TaVSe5 (Cmmm)

TaVSe5 was modelled from TaNbO5 (Cmmm; itself made from Ta2O5 by substitution) by replacing Nb by V, then replacing O by Se.

How was it computed?
Structure relaxed by r2SCAN in our DFT code. Also run on that structure: LDA (VASP). Relaxed separately: PBEsol (our DFT code) and the machine-learned potential PET-MAD-S 1.6.

Computing times, on virtual CPUs of a shared Intel Xeon (Granite Rapids) server
Method | k-points | One run
r2SCAN (our DFT code) | 4×4×4 | 4.5 min on 2 CPUs
r2SCAN (VASP) | 4×4×4 | not given
PBEsol (our DFT code) | 4×4×4 | 83 s on 2 CPUs
LDA (VASP) | 4×4×4 | not given
LAK (VASP) | 4×4×4 | not given
PET-MAD-S 1.6 | n/a | under 1 s on 1 CPU
One run is the wall time to compute the 14-atom cell from scratch, at fixed geometry with those k-points, plus any analysis of its bands, orbitals and charges, which differs between methods.

A machine-learned potential finds that this structure, once disturbed, distorts and gains at least 181 meV per atom. The density of states is a broadened average over interpolated bands, and can be 20% or more from the value at the Fermi level itself.

What does the calculation predict?
Property | r2SCAN | PBEsol | PET-MAD-S 1.6 | LDA
Formation energy (eV/atom) | −0.271 | −0.153 | n/a | n/a
Volume per atom (Å³) | 36.89 | 36.25 | 36.98 | n/a
Density of states within 0.4 eV of E_F (states/eV per atom) | 0.64 | 0.68 | n/a | 0.71
Highest phonon at Γ (cm⁻¹) | n/a | 332 | 316 | n/a

It has no band gap in r2SCAN, and the states at the Fermi level are mainly Se p and V d.

What is known of its stability?
At 0 K, PBEsol finds it unstable, with imaginary vibration at the zone centre (down to 111i cm⁻¹).

Where are the atoms?
The crystal is orthorhombic (Cmmm). Its primitive cell in fractional coordinates:
a, b, c = 7.512, 7.512, 9.354 Å; α, β, γ = 90°, 90°, 101.88°
Se 0 0 0
Se 0 0.5 0
Se 0.5 0 0
Se 0.7454 0.2546 0.2561
Se 0.2546 0.7454 0.2561
Se 0.5 0.5 0.5
Se 0.5 0 0.5
Se 0 0.5 0.5
Se 0.2546 0.7454 0.7439
Se 0.7454 0.2546 0.7439
V 0.6953 0.3047 0.5
V 0.3047 0.6953 0.5
Ta 0.2035 0.7965 0
Ta 0.7965 0.2035 0